Relaxed structures: WSe2

Biaxial strain was applied to WSe2 in the (0001) plane. Positive strain is tensile. The atoms and the rest of the lattice relaxed, so that the only stress is the imposed one.

WSe2 (P63/mmc), -0.5% biaxial strain in the (0001) plane, relaxed in PBE+D3(BJ) (VASP):
{"group": "P6_3/mmc", "cell": {"a": 3.264, "c": 12.815}, "sites": [["Se", "4f", "1/3", "2/3", 0.6179], ["W", "2c", "1/3", "2/3", 0.25]]}

WSe2 (P63/mmc), +0.5% biaxial strain in the (0001) plane, relaxed in PBE+D3(BJ) (VASP):
{"group": "P6_3/mmc", "cell": {"a": 3.297, "c": 12.765}, "sites": [["Se", "4f", "1/3", "2/3", 0.6184], ["W", "2c", "1/3", "2/3", 0.25]]}

WSe2 (P63/mmc), +1% biaxial strain in the (0001) plane, relaxed in PBE+D3(BJ) (VASP):
{"group": "P6_3/mmc", "cell": {"a": 3.313, "c": 12.741}, "sites": [["Se", "4f", "1/3", "2/3", 0.6186], ["W", "2c", "1/3", "2/3", 0.25]]}

WSe2 (P63/mmc), +1% biaxial strain in the (0001) plane, other dimensions held, relaxed in PBE+D3(BJ) (VASP):
{"group": "P6_3/mmc", "cell": {"a": 3.313, "c": 12.79}, "sites": [["Se", "4f", "1/3", "2/3", 0.6191], ["W", "2c", "1/3", "2/3", 0.25]]}
